Relaxed structures: BaMgSi

Films of BaMgSi with (010) faces were cut to different thicknesses. Each has the bulk's composition, and bare surfaces. The in-plane lattice was held at the bulk's, and all atoms relaxed.

BaMgSi (Pnma), relaxed in rMS-RPBEl (VASP):
{"group": "Pnma", "cell": {"a": 8.249, "b": 4.808, "c": 8.586}, "sites": [["Ba", "4c", 0.0138, 0.25, 0.8185], ["Mg", "4c", 0.1424, 0.25, 0.4327], ["Si", "4c", 0.2024, 0.75, 0.6078]]}

BaMgSi (Pnma), relaxed in PBEsol+D3 (SIESTA):
{"group": "Pnma", "cell": {"a": 8.108, "b": 4.741, "c": 8.228}, "sites": [["Ba", "4c", 0.0116, 0.25, 0.8229], ["Mg", "4c", 0.1454, 0.25, 0.43], ["Si", "4c", 0.2015, 0.75, 0.6118]]}

The (010) surface of BaMgSi (Pnma), 4.8 Å film, relaxed in PBEsol (our DFT code):
12
Lattice="8.2578 0 0 0 8.1401 0 0 0 15.3806" pbc="T T F"
Ba 7.564 0.262 6.039
Ba 4.822 4.332 6.039
Mg 3.23 0.815 6.882
Mg 0.898 4.885 6.882
Si 1.294 2.378 7.407
Si 2.835 6.448 7.407
Si 5.423 1.693 7.974
Si 6.964 5.763 7.974
Mg 7.359 3.256 8.498
Mg 5.027 7.326 8.498
Ba 3.435 3.808 9.342
Ba 0.693 7.878 9.342

The (010) surface of BaMgSi (Pnma), 4.8 Å film, relaxed in PBEsol+D3 (SIESTA):
12
Lattice="8.2319 0 0 0 8.1009 0 0 0 15.3806" pbc="T T F"
Ba 7.259 0.205 6.15
Ba 5.089 4.255 6.15
Mg 3.295 0.885 6.793
Mg 0.821 4.935 6.793
Si 1.187 2.355 7.091
Si 2.929 6.406 7.091
Si 5.303 1.695 8.289
Si 7.045 5.746 8.289
Mg 7.411 3.165 8.587
Mg 4.937 7.216 8.587
Ba 3.143 3.846 9.23
Ba 0.973 7.896 9.23

The (010) surface of BaMgSi (Pnma), 7.1 Å film, relaxed in PBEsol (our DFT code):
18
Lattice="8.2578 0 0 0 8.1401 0 0 0 17.7612" pbc="T T F"
Ba 6.591 0.094 6.391
Mg 2.971 1.071 6.373
Ba 5.795 4.165 6.391
Mg 1.158 5.141 6.373
Si 0.687 2.524 6.497
Si 3.442 6.594 6.497
Si 5.166 1.689 8.881
Mg 7.743 2.977 8.881
Ba 2.869 3.894 8.881
Si 7.221 5.759 8.881
Mg 4.644 7.047 8.881
Ba 1.26 7.964 8.881
Si 0.687 2.524 11.264
Si 3.442 6.594 11.264
Ba 6.591 0.094 11.37
Mg 2.971 1.071 11.388
Ba 5.795 4.165 11.37
Mg 1.158 5.141 11.388

The (010) surface of BaMgSi (Pnma), 7.1 Å film, relaxed in r2SCAN (our DFT code):
18
Lattice="8.5034 0 0 0 8.2265 0 0 0 17.7612" pbc="T T F"
Mg 2.68 0.902 5.999
Mg 1.571 5.015 5.999
Ba 6.707 0.18 6.394
Ba 6.048 4.293 6.394
Si 0.719 2.582 6.463
Si 3.532 6.695 6.463
Si 5.525 1.813 8.881
Mg 8.031 3.117 8.881
Ba 3.006 3.848 8.881
Si 7.23 5.926 8.881
Mg 4.724 7.231 8.881
Ba 1.246 7.962 8.881
Si 0.719 2.582 11.298
Si 3.532 6.695 11.298
Ba 6.707 0.18 11.367
Ba 6.048 4.293 11.367
Mg 2.68 0.902 11.763
Mg 1.571 5.015 11.763

The (010) surface of BaMgSi (Pnma), 7.1 Å film, relaxed in rMS-RPBEl (VASP):
18
Lattice="8.5863 0 0 0 8.2476 0 0 0 17.7612" pbc="T T F"
Mg 2.721 0.917 5.999
Mg 1.572 5.041 5.999
Ba 6.762 0.195 6.401
Si 0.704 2.581 6.426
Ba 6.118 4.318 6.401
Si 3.589 6.705 6.426
Si 5.541 1.825 8.881
Mg 8.108 3.099 8.881
Ba 2.993 3.838 8.881
Si 7.338 5.949 8.881
Mg 4.772 7.223 8.881
Ba 1.3 7.962 8.881
Si 0.704 2.581 11.335
Si 3.589 6.705 11.335
Ba 6.762 0.195 11.36
Ba 6.118 4.318 11.36
Mg 2.721 0.917 11.762
Mg 1.572 5.041 11.762

The (010) surface of BaMgSi (Pnma), 7.1 Å film, relaxed in PBEsol+D3 (SIESTA):
18
Lattice="8.2319 0 0 0 8.1009 0 0 0 17.7612" pbc="T T F"
Ba 6.574 0.065 6.396
Mg 2.995 1.107 6.393
Si 0.652 2.509 6.445
Ba 5.774 4.115 6.396
Mg 1.121 5.157 6.393
Si 3.464 6.559 6.445
Si 5.113 1.681 8.881
Mg 7.726 2.933 8.881
Ba 2.819 3.886 8.881
Si 7.235 5.731 8.881
Mg 4.621 6.984 8.881
Ba 1.297 7.936 8.881
Si 0.652 2.509 11.316
Si 3.464 6.559 11.316
Ba 6.574 0.065 11.365
Mg 2.995 1.107 11.369
Ba 5.774 4.115 11.365
Mg 1.121 5.157 11.369

The (010) surface of BaMgSi (Pnma), 9.5 Å film, relaxed in PBEsol (our DFT code):
24
Lattice="8.2578 0 0 0 8.1401 0 0 0 20.1418" pbc="T T F"
Ba 5.74 4.017 6.434
Ba 6.646 8.087 6.434
Mg 3.074 1.016 6.513
Mg 1.055 5.086 6.513
Si 0.714 2.416 6.621
Si 3.415 6.487 6.621
Si 5.072 1.614 8.755
Si 7.315 5.684 8.755
Ba 2.752 3.877 8.93
Ba 1.377 7.947 8.93
Mg 7.693 2.904 8.955
Mg 4.694 6.974 8.955
Ba 6.881 0.193 11.212
Mg 3.564 1.166 11.187
Ba 5.506 4.263 11.212
Mg 0.565 5.236 11.187
Si 0.943 2.456 11.387
Si 3.186 6.526 11.387
Si 4.843 1.654 13.521
Si 7.544 5.724 13.521
Mg 7.203 3.054 13.628
Mg 5.184 7.124 13.628
Ba 1.611 0.053 13.708
Ba 2.518 4.123 13.708

The (010) surface of BaMgSi (Pnma), 9.5 Å film, relaxed in r2SCAN (our DFT code):
24
Lattice="8.5034 0 0 0 8.2265 0 0 0 20.1418" pbc="T T F"
Ba 6.937 0 6.398
Ba 5.818 4.114 6.398
Mg 3.178 0.962 6.539
Mg 1.073 5.075 6.539
Si 0.815 2.407 6.64
Si 3.436 6.52 6.64
Si 5.2 1.638 8.708
Si 7.555 5.751 8.708
Mg 7.953 2.984 8.884
Mg 4.802 7.097 8.884
Ba 2.818 3.897 8.981
Ba 1.433 8.01 8.981
Ba 7.07 0.216 11.161
Ba 5.685 4.329 11.161
Mg 3.701 1.13 11.257
Mg 0.551 5.243 11.257
Si 0.949 2.475 11.434
Si 3.303 6.588 11.434
Si 5.067 1.706 13.502
Si 7.688 5.819 13.502
Mg 7.43 3.151 13.603
Mg 5.325 7.265 13.603
Ba 1.566 0 13.744
Ba 2.685 4.113 13.744

The (010) surface of BaMgSi (Pnma), 9.5 Å film, relaxed in rMS-RPBEl (VASP):
24
Lattice="8.5863 0 0 0 8.2476 0 0 0 20.1418" pbc="T T F"
Ba 7.005 0.014 6.396
Ba 5.874 4.138 6.396
Mg 3.215 0.971 6.531
Mg 1.078 5.095 6.531
Si 0.819 2.409 6.612
Si 3.475 6.533 6.612
Si 5.248 1.654 8.697
Si 7.632 5.778 8.697
Mg 8.032 2.981 8.88
Mg 4.847 7.105 8.88
Ba 2.828 3.891 8.979
Ba 1.465 8.015 8.979
Ba 7.121 0.232 11.163
Ba 5.758 4.356 11.163
Mg 3.739 1.142 11.262
Mg 0.554 5.266 11.262
Si 0.955 2.47 11.445
Si 3.339 6.594 11.445
Si 5.112 1.715 13.53
Si 7.768 5.839 13.53
Mg 7.508 3.152 13.611
Mg 5.371 7.276 13.611
Ba 2.712 4.109 13.746
Ba 1.581 8.233 13.746

The (010) surface of BaMgSi (Pnma), 9.5 Å film, relaxed in PBEsol+D3 (SIESTA):
24
Lattice="8.2319 0 0 0 8.1009 0 0 0 20.1418" pbc="T T F"
Ba 5.743 3.983 6.436
Ba 6.605 8.034 6.436
Mg 3.05 1.042 6.484
Mg 1.066 5.093 6.484
Si 0.672 2.412 6.568
Si 3.444 6.463 6.568
Si 5.063 1.62 8.764
Si 7.285 5.671 8.764
Ba 2.734 3.87 8.921
Ba 1.382 7.921 8.921
Mg 7.676 2.881 8.963
Mg 4.672 6.932 8.963
Ba 6.85 0.18 11.221
Mg 3.56 1.169 11.179
Ba 5.498 4.231 11.221
Mg 0.556 5.22 11.179
Si 0.947 2.43 11.377
Si 3.169 6.481 11.377
Si 4.788 1.638 13.574
Si 7.56 5.689 13.574
Ba 1.627 0.067 13.706
Mg 7.166 3.008 13.658
Ba 2.489 4.118 13.706
Mg 5.182 7.059 13.658

The (010) surface of BaMgSi (Pnma), 11.9 Å film, relaxed in PBEsol (our DFT code):
30
Lattice="8.2578 0 0 0 8.1401 0 0 0 22.5224" pbc="T T F"
Ba 6.621 0.04 6.426
Mg 3.029 1.08 6.449
Ba 5.765 4.11 6.426
Mg 1.1 5.15 6.449
Si 0.695 2.497 6.551
Si 3.434 6.567 6.551
Si 5.07 1.659 8.798
Si 7.317 5.729 8.798
Mg 7.707 2.93 8.909
Ba 2.764 3.941 8.914
Mg 4.68 7 8.909
Ba 1.365 8.011 8.914
Ba 6.749 0.186 11.261
Mg 3.508 1.193 11.261
Si 0.916 2.477 11.261
Ba 5.638 4.256 11.261
Mg 0.621 5.263 11.261
Si 3.213 6.547 11.261
Mg 7.707 2.93 13.613
Ba 2.764 3.941 13.608
Mg 4.68 7 13.613
Ba 1.365 8.011 13.608
Si 5.07 1.659 13.724
Si 7.317 5.729 13.724
Si 0.695 2.497 15.971
Si 3.434 6.567 15.971
Ba 6.621 0.04 16.097
Mg 3.029 1.08 16.074
Ba 5.765 4.11 16.097
Mg 1.1 5.15 16.074

The (010) surface of BaMgSi (Pnma), 11.9 Å film, relaxed in r2SCAN (our DFT code):
30
Lattice="8.5034 0 0 0 8.2265 0 0 0 22.5224" pbc="T T F"
Mg 3.039 1.025 6.346
Mg 1.213 5.138 6.346
Ba 6.809 0.061 6.406
Ba 5.946 4.174 6.406
Si 0.74 2.508 6.529
Si 3.511 6.622 6.529
Si 5.222 1.7 8.788
Si 7.533 5.814 8.788
Mg 7.981 3.013 8.884
Ba 2.848 3.982 8.903
Mg 4.774 7.126 8.884
Ba 1.404 8.096 8.903
Ba 6.939 0.19 11.261
Mg 3.637 1.174 11.261
Si 0.932 2.503 11.261
Ba 5.816 4.303 11.261
Mg 0.614 5.288 11.261
Si 3.32 6.616 11.261
Mg 7.981 3.013 13.638
Ba 2.848 3.982 13.619
Mg 4.774 7.126 13.638
Ba 1.404 8.096 13.619
Si 5.222 1.7 13.734
Si 7.533 5.814 13.734
Si 0.74 2.508 15.994
Si 3.511 6.622 15.994
Ba 6.809 0.061 16.116
Ba 5.946 4.174 16.116
Mg 3.039 1.025 16.177
Mg 1.213 5.138 16.177

The (010) surface of BaMgSi (Pnma), 11.9 Å film, relaxed in rMS-RPBEl (VASP):
30
Lattice="8.5863 0 0 0 8.2476 0 0 0 22.5224" pbc="T T F"
Mg 3.074 1.036 6.334
Mg 1.219 5.159 6.334
Ba 6.865 0.074 6.396
Ba 6.014 4.198 6.396
Si 0.736 2.511 6.488
Si 3.557 6.634 6.488
Si 5.264 1.711 8.773
Si 7.615 5.835 8.773
Mg 8.062 3.007 8.87
Ba 2.858 3.979 8.897
Mg 4.818 7.13 8.87
Ba 1.435 8.103 8.897
Ba 6.989 0.205 11.261
Mg 3.67 1.185 11.261
Si 0.94 2.495 11.261
Ba 5.891 4.329 11.261
Mg 0.623 5.309 11.261
Si 3.353 6.619 11.261
Ba 2.858 3.979 13.625
Ba 1.435 8.103 13.625
Si 5.264 1.711 13.749
Mg 8.062 3.007 13.653
Si 7.615 5.835 13.749
Mg 4.818 7.13 13.653
Si 0.736 2.511 16.035
Si 3.557 6.634 16.035
Ba 6.865 0.074 16.126
Ba 6.014 4.198 16.126
Mg 3.074 1.036 16.189
Mg 1.219 5.159 16.189

The (010) surface of BaMgSi (Pnma), 11.9 Å film, relaxed in PBEsol+D3 (SIESTA):
30
Lattice="8.2319 0 0 0 8.1009 0 0 0 22.5224" pbc="T T F"
Ba 6.592 0.022 6.434
Mg 3.02 1.104 6.44
Ba 5.756 4.073 6.434
Mg 1.096 5.154 6.44
Si 0.659 2.485 6.506
Si 3.457 6.536 6.506
Si 5.06 1.66 8.811
Si 7.288 5.71 8.811
Mg 7.692 2.907 8.919
Ba 2.745 3.927 8.912
Mg 4.656 6.957 8.919
Ba 1.371 7.977 8.912
Ba 6.742 0.168 11.261
Mg 3.504 1.186 11.261
Si 0.932 2.45 11.261
Ba 5.606 4.218 11.261
Mg 0.612 5.236 11.261
Si 3.184 6.5 11.261
Mg 7.692 2.907 13.603
Ba 2.745 3.927 13.611
Mg 4.656 6.957 13.603
Ba 1.371 7.977 13.611
Si 5.06 1.66 13.712
Si 7.288 5.71 13.712
Si 0.659 2.485 16.016
Si 3.457 6.536 16.016
Ba 6.592 0.022 16.088
Mg 3.02 1.104 16.082
Ba 5.756 4.073 16.088
Mg 1.096 5.154 16.082
